Relaxed structures: ScZrGe2As2

In ScZrGe2As2, a fraction x of the Ge atoms was replaced by Si. Every composition used one cell of 12 atoms with 4 of these sites, and the atoms and the lattice relaxed.

ScZrGe2As2 (P4mm), relaxed in r2SCAN (our DFT code):
{"group": "P4mm", "cell": {"a": 3.697, "c": 8.383}, "sites": [["As", "1a", 0, 0, 0.1097], ["As", "1b", 0.5, 0.5, 0.3541], ["Ge", "2c", 0, 0.5, 0.7289], ["Sc", "1b", 0.5, 0.5, 0.0059], ["Zr", "1a", 0, 0, 0.4543]]}

ScZrGe2As2 (P4mm), relaxed in PBEsol (our DFT code):
{"group": "P4mm", "cell": {"a": 3.668, "c": 8.248}, "sites": [["As", "1a", 0, 0, 0.3524], ["As", "1b", 0.5, 0.5, 0.1099], ["Ge", "2c", 0, 0.5, 0.7296], ["Sc", "1a", 0, 0, 0.0047], ["Zr", "1b", 0.5, 0.5, 0.4557]]}

ScZrGe2As2 (P4mm), relaxed in r2SCAN-L (VASP):
{"group": "P4mm", "cell": {"a": 3.71, "c": 8.376}, "sites": [["As", "1a", 0, 0, 0.3546], ["As", "1b", 0.5, 0.5, 0.1084], ["Ge", "2c", 0, 0.5, 0.729], ["Sc", "1a", 0, 0, 0.0066], ["Zr", "1b", 0.5, 0.5, 0.4542]]}

ScZrGe2As2 (P4mm), relaxed in HSE06 (our DFT code):
{"group": "P4mm", "cell": {"a": 3.676, "c": 8.391}, "sites": [["As", "1a", 0, 0, 0.113], ["As", "1b", 0.5, 0.5, 0.3544], ["Ge", "2c", 0, 0.5, 0.7279], ["Sc", "1b", 0.5, 0.5, 0.0039], ["Zr", "1a", 0, 0, 0.4547]]}

ScZrGe2As2 (P4mm), relaxed in HSE12s (our DFT code):
{"group": "P4mm", "cell": {"a": 3.676, "c": 8.4}, "sites": [["As", "1a", 0, 0, 0.3545], ["As", "1b", 0.5, 0.5, 0.1133], ["Ge", "2c", 0, 0.5, 0.7277], ["Sc", "1a", 0, 0, 0.0042], ["Zr", "1b", 0.5, 0.5, 0.4544]]}

Sc2Zr2SiGe3As4 (Fmm2), relaxed in PBEsol (our DFT code):
{"group": "Fmm2", "cell": {"a": 7.292, "b": 7.296, "c": 16.494}, "sites": [["As", "8c", 0, 0.249, 0.9259], ["As", "8d", 0.249, 0, 0.3054], ["Ge", "4a", 0, 0, 0.115], ["Ge", "8b", 0.25, 0.25, 0.1153], ["Sc", "8c", 0, 0.2482, 0.7514], ["Si", "4a", 0, 0, 0.6134], ["Zr", "8d", 0.2483, 0, 0.4787]]}

Sc2Zr2SiGe3As4 (Fmm2), relaxed in HSE12s (our DFT code):
{"group": "Fmm2", "cell": {"a": 7.303, "b": 7.309, "c": 16.813}, "sites": [["As", "8c", 0, 0.2489, 0.9269], ["As", "8d", 0.249, 0, 0.3076], ["Ge", "4a", 0, 0, 0.1138], ["Ge", "8b", 0.25, 0.25, 0.1144], ["Sc", "8c", 0, 0.2479, 0.7509], ["Si", "4a", 0, 0, 0.612], ["Zr", "8d", 0.2483, 0, 0.4782]]}

ScZrSiGeAs2 (Pmm2), relaxed in r2SCAN (our DFT code):
{"group": "Pmm2", "cell": {"a": 3.648, "b": 3.657, "c": 8.396}, "sites": [["As", "1b", 0, 0.5, 0.1124], ["As", "1c", 0.5, 0, 0.3531], ["Ge", "1a", 0, 0, 0.7309], ["Sc", "1c", 0.5, 0, 0.0018], ["Si", "1d", 0.5, 0.5, 0.7256], ["Zr", "1b", 0, 0.5, 0.458]]}

ScZrSiGeAs2 (Pmm2), relaxed in PBEsol (our DFT code):
{"group": "Pmm2", "cell": {"a": 3.623, "b": 3.627, "c": 8.257}, "sites": [["As", "1a", 0, 0, 0.3508], ["As", "1d", 0.5, 0.5, 0.1124], ["Ge", "1c", 0.5, 0, 0.7314], ["Sc", "1a", 0, 0, 0.0008], ["Si", "1b", 0, 0.5, 0.7271], ["Zr", "1d", 0.5, 0.5, 0.4592]]}

ScZrSiGeAs2 (Pmm2), relaxed in r2SCAN-L (VASP):
{"group": "Pmm2", "cell": {"a": 3.659, "b": 3.666, "c": 8.386}, "sites": [["As", "1a", 0, 0, 0.3532], ["As", "1d", 0.5, 0.5, 0.1108], ["Ge", "1c", 0.5, 0, 0.732], ["Sc", "1a", 0, 0, 0.0017], ["Si", "1b", 0, 0.5, 0.7256], ["Zr", "1d", 0.5, 0.5, 0.4584]]}

ScZrSiGeAs2 (Pmm2), relaxed in HSE06 (our DFT code):
{"group": "Pmm2", "cell": {"a": 3.629, "b": 3.634, "c": 8.403}, "sites": [["As", "1a", 0, 0, 0.3528], ["As", "1d", 0.5, 0.5, 0.1165], ["Ge", "1c", 0.5, 0, 0.7301], ["Sc", "1a", 0, 0, 0.9997], ["Si", "1b", 0, 0.5, 0.7245], ["Zr", "1d", 0.5, 0.5, 0.4583]]}

ScZrSiGeAs2 (Pmm2), relaxed in HSE12s (our DFT code):
{"group": "Pmm2", "cell": {"a": 3.626, "b": 3.631, "c": 8.417}, "sites": [["As", "1b", 0, 0.5, 0.1173], ["As", "1c", 0.5, 0, 0.3526], ["Ge", "1a", 0, 0, 0.7297], ["Sc", "1c", 0.5, 0, 0.9998], ["Si", "1d", 0.5, 0.5, 0.7242], ["Zr", "1b", 0, 0.5, 0.4582]]}

Sc2Zr2Si3GeAs4 (Fmm2), unstable to distortion according to a learned potential, relaxed in PBEsol (our DFT code):
{"group": "Fmm2", "cell": {"a": 7.202, "b": 7.205, "c": 16.548}, "sites": [["As", "8c", 0, 0.2489, 0.8074], ["As", "8d", 0.2492, 0, 0.4247], ["Ge", "4a", 0, 0, 0.6158], ["Sc", "8d", 0.2482, 0, 0.2493], ["Si", "4a", 0, 0, 0.1142], ["Si", "8b", 0.25, 0.25, 0.1139], ["Zr", "8c", 0, 0.2485, 0.9806]]}

Sc2Zr2Si3GeAs4 (Fmm2), unstable to distortion according to a learned potential, relaxed in HSE12s (our DFT code):
{"group": "Fmm2", "cell": {"a": 7.21, "b": 7.214, "c": 16.851}, "sites": [["As", "8c", 0, 0.2489, 0.8098], ["As", "8d", 0.249, 0, 0.4255], ["Ge", "4a", 0, 0, 0.6149], ["Sc", "8d", 0.248, 0, 0.2489], ["Si", "4a", 0, 0, 0.1131], ["Si", "8b", 0.25, 0.25, 0.1127], ["Zr", "8c", 0, 0.2485, 0.9801]]}

ScZrSi2As2 (P4mm), relaxed in PBEsol (our DFT code):
{"group": "P4mm", "cell": {"a": 3.575, "c": 8.31}, "sites": [["As", "1a", 0, 0, 0.119], ["As", "1b", 0.5, 0.5, 0.3466], ["Sc", "1b", 0.5, 0.5, 0.9957], ["Si", "2c", 0, 0.5, 0.7285], ["Zr", "1a", 0, 0, 0.4636]]}

ScZrSi2As2 (P4mm), relaxed in r2SCAN-L (VASP):
{"group": "P4mm", "cell": {"a": 3.615, "c": 8.404}, "sites": [["As", "1a", 0, 0, 0.1146], ["As", "1b", 0.5, 0.5, 0.3509], ["Sc", "1b", 0.5, 0.5, 0.9976], ["Si", "2c", 0, 0.5, 0.7281], ["Zr", "1a", 0, 0, 0.4626]]}

ScZrSi2As2 (P4mm), relaxed in HSE06 (our DFT code):
{"group": "P4mm", "cell": {"a": 3.587, "c": 8.417}, "sites": [["As", "1a", 0, 0, 0.3498], ["As", "1b", 0.5, 0.5, 0.1208], ["Sc", "1a", 0, 0, 0.9958], ["Si", "2c", 0, 0.5, 0.7268], ["Zr", "1b", 0.5, 0.5, 0.4619]]}

ScZrSi2As2 (P4mm), relaxed in HSE12s (our DFT code):
{"group": "P4mm", "cell": {"a": 3.584, "c": 8.431}, "sites": [["As", "1a", 0, 0, 0.122], ["As", "1b", 0.5, 0.5, 0.3495], ["Sc", "1b", 0.5, 0.5, 0.9955], ["Si", "2c", 0, 0.5, 0.7264], ["Zr", "1a", 0, 0, 0.462]]}
